Relaxed structures: La2NiLiSb4

In La2NiLiSb4, every Li atom was replaced by Ga, Cd or In. Each began in the structure of La2NiLiSb4, and the atoms and the lattice relaxed within its symmetry.

La2NiCdSb4 (P-4m2), relaxed in PBE (VASP):
{"group": "P-4m2", "cell": {"a": 4.401, "c": 10.84}, "sites": [["Cd", "1c", 0.5, 0.5, 0.5], ["La", "2g", 0, 0.5, 0.7595], ["Ni", "1d", 0, 0, 0.5], ["Sb", "1a", 0, 0, 0], ["Sb", "1b", 0.5, 0.5, 0], ["Sb", "2g", 0, 0.5, 0.3368]]}
